Relaxed structures: Al6Se5S

One point defect at a time was put into Al6Se5S: Se vacancy (site 1 of 5); Al vacancy (site 6 of 6); Se interstitial. The perfect cell has 36 atoms. Its lattice was held, and the atoms relaxed.

A neutral Se vacancy (site 1 of 5) in Al6Se5S (Cm), 36-atom cell, relaxed in PBE+D3(BJ):
35
Lattice="-8.1702 -5.5545 0.0399 -8.1702 5.5545 0.0399 -1.2808 -5.5545 -9.5199" pbc="T T T"
Al -9.373 -7.384 -9.457
Al -9.373 -3.725 -9.457
S -13.889 -7.399 -8.878
S -5.62 -5.555 -8.931
S -13.889 -3.71 -8.878
Se -10.383 -9.32 -8.374
Se -10.383 -1.789 -8.374
Se -10.49 -5.555 -8.275
Al -6.42 -5.555 -6.748
Al -14.61 -3.713 -6.668
Al -6.44 -1.842 -6.708
Al -8.958 -5.555 -6.365
Al -17.138 -3.71 -6.291
Al -8.968 -1.844 -6.331
Se -13.278 -5.555 -5.757
Se -5.13 -3.701 -5.789
Se -13.3 -1.854 -5.749
Se -9.998 0 -5.104
Se -9.882 -7.362 -5.014
Se -9.882 -3.747 -5.014
Al -5.991 0 -3.501
Al -5.903 -3.79 -3.448
Al -14.073 -1.764 -3.409
Al -8.519 0 -3.16
Al -8.439 -7.094 -2.98
Al -8.439 -4.015 -2.98
Se -12.861 -3.704 -2.508
Se -4.69 -1.85 -2.548
Se -12.622 0 -2.526
Se -9.452 -1.965 -1.954
Se -9.452 1.965 -1.954
Al -8.112 -5.555 -0.305
Al -13.688 0 -0.321
Al -5.546 -1.825 -0.244
Al -5.546 1.825 -0.244

A neutral Al vacancy (site 6 of 6) in Al6Se5S (Cm), 36-atom cell, relaxed in PBE+D3(BJ):
35
Lattice="-8.1702 -5.5545 0.0399 -8.1702 5.5545 0.0399 -1.2808 -5.5545 -9.5199" pbc="T T T"
Al -17.532 -5.555 -9.398
S -13.78 -7.389 -8.888
S -13.78 -3.72 -8.888
S -6.075 -5.555 -8.683
Se -10.434 -9.251 -8.259
Se -10.434 -1.858 -8.259
Se -9.764 -5.555 -8.116
Al -14.54 -3.802 -6.689
Al -6.37 -1.752 -6.729
Al -7.59 -5.555 -6.56
Al -17.078 -3.797 -6.305
Al -8.908 -1.758 -6.344
Se -5.585 -3.887 -5.861
Se -13.093 -5.555 -5.762
Se -13.755 -1.667 -5.821
Se -9.391 -7.218 -5.304
Se -9.391 -3.891 -5.304
Se -10.029 0 -5.063
Al -5.922 -3.668 -3.459
Al -5.892 0 -3.539
Al -14.093 -1.887 -3.419
Al -8.47 0 -3.179
Al -8.452 -3.671 -3.099
Al -16.623 -1.884 -3.059
Se -4.563 -1.831 -2.581
Se -12.733 -3.723 -2.541
Se -12.823 0 -2.517
Se -9.479 -5.555 -1.936
Se -9.528 -1.823 -1.931
Se -9.528 1.823 -1.931
Al -5.496 -1.891 -0.3
Al -5.496 1.891 -0.3
Al -13.687 0 -0.209
Al -8.031 -1.925 0.001
Al -8.031 1.925 0.001

A neutral Se interstitial in Al6Se5S (Cm), 36-atom cell, relaxed in PBE+D3(BJ):
37
Lattice="-8.1702 -5.5545 0.0399 -8.1702 5.5545 0.0399 -1.2808 -5.5545 -9.5199" pbc="T T T"
Al -9.219 -7.311 -9.443
S -13.703 -3.744 -8.976
S -13.689 -7.395 -8.945
S -5.191 -5.689 -8.946
Se -10.325 -9.278 -8.407
Se -10.387 -1.792 -8.296
Se -10.684 -5.765 -8.177
Al -6.286 -5.551 -6.886
Al -14.498 -3.777 -6.781
Al -6.287 -1.877 -6.77
Al -8.845 -5.559 -6.545
Al -17.03 -3.78 -6.419
Al -8.817 -1.883 -6.412
Se -4.973 -3.729 -5.878
Se -13.169 -5.579 -5.813
Se -13.278 -1.884 -5.815
Se -9.747 -7.421 -5.22
Se -9.824 -3.743 -5.224
Se -9.905 -0.053 -5.222
Al -5.873 -3.717 -3.591
Al -5.912 0.181 -3.553
Al -14.036 -1.981 -3.467
Al -8.374 -3.72 -3.263
Al -8.449 0.17 -3.245
Al -16.589 -1.982 -3.128
Se -12.378 -3.686 -2.816
Se -4.747 -1.773 -2.602
Se -12.778 -0.046 -2.617
Se -9.915 1.879 -2.19
Se -9.379 -5.582 -2.037
Se -9.24 -1.801 -2.009
Se -6.864 0.99 -0.738
Al -4.693 1.745 -0.494
Al -13.6 -0.017 -0.322
Al -5.397 -1.793 -0.232
Al -16.144 -0.015 -0.01
Al -8.943 1.733 0.009
